Relaxed structures: MnBiO4

In MnBiO4, one Mn atom in 4 was replaced by Mg or Cd. All runs used one cell of 24 atoms, in which the atoms and the lattice relaxed.

MnBiO4 (Cmmm), spin-polarized, relaxed in r2SCAN:
{"group": "Cmmm", "cell": {"a": 6.618, "b": 6.647, "c": 3.263}, "sites": [["Bi", "2a", 0, 0, 0], ["Mn", "2c", 0, 0.5, 0.5], ["O", "4h", 0.2139, 0, 0.5], ["O", "4i", 0, 0.3235, 0]]}

MnBiO4 (Cmmm), spin-polarized, relaxed in PBEsol:
{"group": "Cmmm", "cell": {"a": 6.686, "b": 6.735, "c": 3.186}, "sites": [["Bi", "2a", 0, 0, 0], ["Mn", "2c", 0, 0.5, 0.5], ["O", "4h", 0.2214, 0, 0.5], ["O", "4i", 0, 0.3284, 0]]}

Mg substituting for Mn in MnBiO4 (Cmmm), 1 in 4, spin-polarized, relaxed in r2SCAN:
{"group": "Immm", "cell": {"a": 6.579, "b": 6.639, "c": 13.014}, "sites": [["Bi", "4i", 0, 0, 0.1278], ["Bi", "4i", 0, 0, 0.3759], ["Mg", "2b", 0, 0.5, 0.5], ["Mn", "2d", 0, 0.5, 0], ["Mn", "4j", 0, 0.5, 0.2513], ["O", "4g", 0, 0.209, 0], ["O", "4h", 0, 0.2008, 0.5], ["O", "8l", 0, 0.2127, 0.2517], ["O", "8m", 0.1789, 0.5, 0.1305], ["O", "8m", 0.1827, 0.5, 0.3648]]}

Mg substituting for Mn in MnBiO4 (Cmmm), 1 in 4, spin-polarized, relaxed in PBEsol:
{"group": "Immm", "cell": {"a": 6.625, "b": 6.661, "c": 12.911}, "sites": [["Bi", "4i", 0, 0, 0.1278], ["Bi", "4i", 0, 0, 0.3766], ["Mg", "2b", 0, 0.5, 0.5], ["Mn", "2d", 0, 0.5, 0], ["Mn", "4j", 0, 0.5, 0.2507], ["O", "4g", 0, 0.2141, 0], ["O", "4h", 0, 0.2034, 0.5], ["O", "8l", 0, 0.2163, 0.2512], ["O", "8m", 0.1734, 0.5, 0.1236], ["O", "8m", 0.1785, 0.5, 0.362]]}

Cd substituting for Mn in MnBiO4 (Cmmm), 1 in 4, spin-polarized, relaxed in r2SCAN:
{"group": "Immm", "cell": {"a": 6.647, "b": 6.76, "c": 13.088}, "sites": [["Bi", "4i", 0, 0, 0.1287], ["Bi", "4i", 0, 0, 0.3741], ["Cd", "2b", 0, 0.5, 0.5], ["Mn", "2d", 0, 0.5, 0], ["Mn", "4j", 0, 0.5, 0.2449], ["O", "4g", 0, 0.2062, 0], ["O", "4h", 0, 0.1901, 0.5], ["O", "8l", 0, 0.2149, 0.2494], ["O", "8m", 0.1761, 0.5, 0.1243], ["O", "8m", 0.1866, 0.5, 0.3535]]}

Cd substituting for Mn in MnBiO4 (Cmmm), 1 in 4, spin-polarized, relaxed in PBEsol:
{"group": "Immm", "cell": {"a": 6.669, "b": 6.737, "c": 13.068}, "sites": [["Bi", "4i", 0, 0, 0.1283], ["Bi", "4i", 0, 0, 0.3739], ["Cd", "2b", 0, 0.5, 0.5], ["Mn", "2d", 0, 0.5, 0], ["Mn", "4j", 0, 0.5, 0.2452], ["O", "4g", 0, 0.2123, 0], ["O", "4h", 0, 0.1923, 0.5], ["O", "8l", 0, 0.2175, 0.2489], ["O", "8m", 0.173, 0.5, 0.1216], ["O", "8m", 0.1823, 0.5, 0.3518]]}
